Relaxed structures from a DFT study of P on B's site in BAs (F-43m)

They can include metastable forms, forms that only their symmetry keeps from distorting, and reference structures, such as a clean host or a free molecule. Many lattices were held, and may come from another functional.

A supercell with the defect (32 As, 31 B and 1 P atoms, charge +2), relaxed in r2SCAN:
64
Lattice="0 9.573 0 -9.573 0 0 0 0 9.573" pbc="T T T"
B -4.787 0 0
P 0 0 0
B -2.423 2.423 0.02
B -4.787 4.787 0
B 0 4.787 0
B -7.15 7.15 0.02
As -3.602 1.198 1.198
As -5.969 3.604 1.204
As -1.198 3.602 1.198
As -8.376 5.972 1.198
As -3.604 5.969 1.204
As -5.972 8.376 1.198
As -8.255 1.318 1.318
As -1.318 8.255 1.318
B -2.423 0.02 2.423
B -4.784 2.397 2.397
B -0.02 2.423 2.423
B -7.176 4.789 2.397
B -2.397 4.784 2.397
B -9.553 7.15 2.423
B -4.789 7.176 2.397
B -7.15 9.553 2.423
As -5.969 1.205 3.604
As -1.198 1.198 3.601
As -8.369 3.604 3.604
As -3.592 3.592 3.592
As -5.981 5.981 3.592
As -1.205 5.969 3.604
As -8.376 8.376 3.601
As -3.604 8.369 3.604
B -4.787 0 4.786
B 0 0 4.786
B -7.176 2.397 4.789
B -2.397 2.397 4.784
B -4.787 4.787 4.786
B 0 4.787 4.786
B -7.176 7.176 4.784
B -2.397 7.176 4.789
As -8.376 1.198 5.972
As -3.604 1.205 5.969
As -5.981 3.592 5.981
As -1.205 3.604 5.969
As -8.369 5.969 5.969
As -3.592 5.981 5.981
As -5.969 8.369 5.969
As -1.198 8.376 5.972
B -7.15 0.02 7.15
B -9.553 2.423 7.15
B -4.789 2.397 7.176
B -7.176 4.784 7.176
B -2.397 4.789 7.176
B -4.784 7.176 7.176
B -0.02 7.15 7.15
B -2.423 9.553 7.15
As -1.318 1.318 8.255
As -8.255 8.255 8.255
As -5.972 1.198 8.375
As -8.376 3.601 8.375
As -3.604 3.604 8.368
As -5.969 5.969 8.368
As -1.198 5.972 8.375
As -3.601 8.376 8.375
B -7.15 2.423 9.553
B -2.423 7.15 9.553

A supercell with the defect (108 As, 107 B and 1 P atoms, charge +2), relaxed in r2SCAN:
216
Lattice="0 14.3596 0 -14.3596 0 0 0 0 14.3596" pbc="T T T"
B -9.563 0.001 -0.001
B -4.797 0 0
B -7.179 2.396 0
B -2.426 2.427 0.019
B -4.797 4.797 0.005
B 0.001 4.797 -0.001
B -11.963 7.18 0
B -7.18 7.18 -0.001
B -2.396 7.18 0
B -9.562 9.563 0.005
B 0 9.563 0
B -11.933 11.933 0.019
B -7.18 11.964 0
P -0.003 14.356 0.003
As -8.371 1.199 1.199
As -3.608 1.198 1.198
As -10.747 3.613 1.205
As -5.987 3.593 1.198
As -1.198 3.608 1.198
As -13.161 5.988 1.199
As -8.372 5.987 1.199
As -3.594 5.987 1.199
As -10.767 8.372 1.198
As -5.988 8.371 1.2
As -1.199 8.37 1.199
As -3.614 10.745 1.206
As -13.162 10.751 1.198
As -8.373 10.766 1.199
As -10.752 13.161 1.198
As -5.989 13.16 1.199
As -13.038 1.322 1.319
As -1.325 13.035 1.325
B -7.18 0 2.396
B -2.428 0.019 2.428
B -9.564 2.396 2.395
B -4.792 2.399 2.399
B -0.019 2.427 2.426
B -11.964 4.796 2.395
B -7.179 4.789 2.395
B -2.399 4.793 2.399
B -9.57 7.18 2.395
B -4.789 7.179 2.396
B 0 7.18 2.396
B -11.96 9.567 2.399
B -7.18 9.57 2.396
B -2.396 9.563 2.396
B -14.34 11.932 2.428
B -9.567 11.96 2.399
B -4.796 11.963 2.396
B -11.933 14.34 2.426
As -10.747 1.205 3.612
As -5.988 1.198 3.594
As -1.198 1.198 3.608
As -13.155 3.612 3.612
As -8.372 3.594 3.594
As -3.593 3.593 3.593
As -10.766 5.987 3.594
As -5.984 5.983 3.593
As -1.199 5.987 3.594
As -13.162 8.372 3.594
As -8.376 8.375 3.593
As -3.595 8.371 3.595
As -1.206 10.745 3.614
As -10.767 10.766 3.593
As -5.988 10.764 3.595
As -13.162 13.161 3.608
As -8.373 13.161 3.594
As -3.614 13.153 3.614
B -4.798 0.006 4.798
B 0 0 4.797
B -11.964 2.396 4.795
B -7.179 2.396 4.789
B -2.399 2.399 4.792
B -9.571 4.789 4.788
B -4.788 4.789 4.788
B -0.005 4.797 4.797
B -11.964 7.18 4.789
B -7.18 7.18 4.788
B -2.396 7.179 4.789
B -14.354 9.562 4.798
B -9.571 9.571 4.788
B -4.788 9.571 4.788
B -11.96 11.96 4.792
B -7.18 11.964 4.789
B -2.396 11.963 4.796
B -9.562 14.354 4.797
As -13.161 1.198 5.989
As -8.372 1.198 5.987
As -3.594 1.198 5.988
As -10.765 3.594 5.987
As -5.984 3.592 5.984
As -1.198 3.593 5.987
As -13.161 5.987 5.987
As -8.375 5.984 5.985
As -3.593 5.983 5.984
As -10.768 8.375 5.984
As -5.985 8.375 5.985
As -1.2 8.371 5.988
As -13.162 10.766 5.988
As -8.376 10.767 5.984
As -3.595 10.764 5.988
As -10.767 13.161 5.987
As -5.988 13.16 5.988
As -1.199 13.16 5.989
B -11.963 0 7.179
B -7.18 0.001 7.18
B -2.396 0 7.18
B -9.57 2.396 7.179
B -4.789 2.396 7.179
B 0 2.396 7.179
B -11.963 4.79 7.179
B -7.179 4.788 7.179
B -2.395 4.789 7.179
B -9.571 7.18 7.179
B -4.788 7.18 7.18
B 0.001 7.18 7.18
B -11.964 9.571 7.179
B -7.18 9.572 7.18
B -2.396 9.57 7.18
B -9.57 11.964 7.179
B -4.789 11.964 7.18
B 0 11.964 7.18
As -10.766 1.198 8.372
As -5.987 1.198 8.372
As -1.199 1.199 8.371
As -13.161 3.594 8.372
As -8.375 3.592 8.375
As -3.594 3.594 8.372
As -10.767 5.984 8.375
As -5.985 5.984 8.375
As -1.199 5.987 8.372
As -13.161 8.372 8.372
As -8.375 8.375 8.375
As -3.593 8.375 8.376
As -10.766 10.765 8.372
As -5.984 10.767 8.376
As -1.199 10.766 8.373
As -13.161 13.161 8.371
As -8.372 13.16 8.372
As -3.594 13.161 8.373
B -9.562 0.007 9.562
B 0.001 0.001 9.563
B -11.959 2.401 9.565
B -7.179 2.396 9.57
B -2.395 2.396 9.564
B -14.353 4.798 9.562
B -9.57 4.79 9.57
B -4.788 4.789 9.571
B -11.963 7.18 9.57
B -7.179 7.18 9.571
B -2.395 7.18 9.57
B -9.571 9.572 9.571
B -4.788 9.571 9.571
B -0.005 9.563 9.562
B -11.964 11.964 9.564
B -7.179 11.964 9.57
B -2.399 11.96 9.567
B -4.797 14.354 9.562
As -13.16 1.199 10.75
As -3.612 1.205 10.747
As -1.205 3.613 10.747
As -13.155 10.747 10.747
As -10.747 13.154 10.747
As -8.372 1.198 10.766
As -10.766 3.594 10.766
As -5.987 3.594 10.765
As -13.161 5.988 10.766
As -8.375 5.984 10.767
As -3.594 5.987 10.765
As -10.765 8.372 10.765
As -5.984 8.375 10.768
As -1.198 8.372 10.767
As -8.372 10.765 10.766
As -3.593 10.766 10.767
As -5.987 13.161 10.767
As -1.198 13.161 10.752
B -11.932 0.023 11.932
B -14.337 2.428 11.932
B -0.019 11.933 11.933
B -2.426 14.34 11.933
B -7.179 0 11.963
B -9.565 2.401 11.959
B -4.795 2.396 11.964
B -11.959 4.794 11.959
B -7.179 4.79 11.963
B -2.395 4.796 11.964
B -9.57 7.18 11.963
B -4.789 7.18 11.964
B 0 7.18 11.963
B -11.964 9.565 11.964
B -7.179 9.571 11.964
B -2.399 9.567 11.96
B -9.564 11.964 11.964
B -4.792 11.96 11.96
As -1.319 1.322 13.038
As -13.038 13.041 13.038
As -10.75 1.199 13.16
As -5.989 1.198 13.161
As -13.16 3.61 13.16
As -8.372 3.594 13.161
As -3.612 3.612 13.155
As -10.766 5.988 13.161
As -5.987 5.987 13.161
As -1.199 5.988 13.161
As -13.161 8.371 13.161
As -8.372 8.372 13.161
As -3.594 8.372 13.162
As -10.747 10.747 13.155
As -5.988 10.766 13.162
As -1.198 10.751 13.162
As -8.371 13.161 13.161
As -3.608 13.161 13.162
B -11.932 2.428 14.337
B -2.428 11.932 14.34
B -9.562 4.798 14.353
B -4.798 9.562 14.354

A supercell with the defect (32 As, 31 B and 1 P atoms, charge +2), relaxed in HSE06 with r2SCAN's correction to the forces for the k-mesh:
64
Lattice="0 9.5368 0 -9.5368 0 0 0 0 9.5368" pbc="T T T"
B -2.413 2.415 0.019
B -4.767 4.769 -0.001
B -7.122 7.124 0.019
As -3.589 1.192 1.194
As -5.947 3.589 1.201
As -1.194 3.587 1.194
As -8.345 5.948 1.194
As -3.591 5.946 1.2
As -5.95 8.343 1.194
As -8.224 1.313 1.315
As -1.314 8.222 1.314
B -2.412 0.021 2.412
B -4.765 2.389 2.387
B -0.019 2.415 2.413
B -7.148 4.772 2.387
B -2.387 4.767 2.387
B -9.516 7.125 2.412
B -4.77 7.15 2.387
B -7.122 9.518 2.413
As -5.947 1.199 3.592
As -1.194 1.192 3.589
As -8.338 3.589 3.592
As -3.579 3.577 3.579
As -1.2 5.946 3.591
As -5.959 5.958 3.579
As -8.345 8.343 3.589
As -3.591 8.336 3.591
B -9.536 0.001 4.767
B -4.767 0.001 4.767
B -7.148 2.389 4.77
B -2.387 2.389 4.765
B -4.767 4.77 4.767
B 0.001 4.769 4.767
B -7.148 7.15 4.765
B -2.387 7.15 4.77
As -3.592 1.199 5.947
As -1.201 3.589 5.947
As -8.338 5.945 5.947
As -5.947 8.336 5.947
As -1.194 8.343 5.95
As -8.345 1.192 5.95
As -5.96 3.577 5.96
As -3.579 5.958 5.96
B -7.122 0.02 7.122
B -9.516 2.414 7.122
B -4.77 2.389 7.148
B -7.148 4.767 7.148
B -2.387 4.772 7.148
B -4.765 7.15 7.148
B -0.019 7.124 7.122
B -2.413 9.518 7.122
As -1.316 1.313 8.224
As -8.224 8.221 8.224
As -5.95 1.192 8.345
As -8.345 3.587 8.345
As -3.592 3.589 8.338
As -5.947 5.945 8.338
As -1.194 5.948 8.345
As -3.589 8.343 8.345
P -9.535 0.002 9.535
B -4.767 0.001 9.536
B -7.122 2.414 9.516
B -9.536 4.77 9.536
B -2.412 7.125 9.516

A supercell with the defect (32 As, 31 B and 1 P atoms, charge +2), relaxed in PBEsol with r2SCAN's correction to the forces for the k-mesh:
64
Lattice="0 9.5552 0 -9.5552 0 0 0 0 9.5552" pbc="T T T"
P 0 0 0
B -2.418 2.42 0.019
B -7.135 7.137 0.019
As -3.596 1.194 1.196
As -5.958 3.597 1.204
As -1.196 3.594 1.196
As -8.361 5.959 1.196
As -3.599 5.956 1.204
As -5.961 8.359 1.196
As -8.235 1.32 1.321
As -1.323 8.232 1.323
B -2.418 0.021 2.418
B -4.774 2.393 2.392
B -0.019 2.42 2.418
B -7.162 4.781 2.392
B -2.392 4.776 2.392
B -9.534 7.137 2.418
B -4.78 7.164 2.392
B -7.135 9.536 2.418
As -5.958 1.202 3.599
As -1.196 1.194 3.596
As -8.353 3.597 3.599
As -3.586 3.584 3.586
As -5.971 5.969 3.586
As -1.204 5.956 3.599
As -8.361 8.359 3.596
As -3.599 8.351 3.599
B -9.554 0.001 4.777
B -4.777 0.001 4.777
B -7.162 2.394 4.779
B -2.392 2.393 4.774
B -9.554 4.778 4.777
B -4.777 4.779 4.777
B -7.162 7.164 4.774
B -2.392 7.164 4.78
As -8.361 1.194 5.961
As -3.599 1.202 5.958
As -5.971 3.584 5.971
As -1.204 3.597 5.958
As -8.353 5.956 5.958
As -3.586 5.969 5.971
As -5.958 8.351 5.958
As -1.196 8.359 5.961
B -7.135 0.022 7.135
B -9.533 2.42 7.135
B -0.019 7.137 7.135
B -2.418 9.536 7.135
B -4.779 2.394 7.162
B -7.162 4.776 7.162
B -2.392 4.781 7.162
B -4.774 7.164 7.162
As -1.322 1.32 8.235
As -8.235 8.234 8.235
As -5.961 1.194 8.361
As -8.361 3.594 8.361
As -3.599 3.597 8.353
As -5.958 5.956 8.353
As -1.196 5.959 8.361
As -3.596 8.359 8.361
B -7.135 2.42 9.533
B -2.418 7.137 9.534
B -4.777 0.001 9.554
B -9.554 4.778 9.554
B -4.777 4.778 9.554
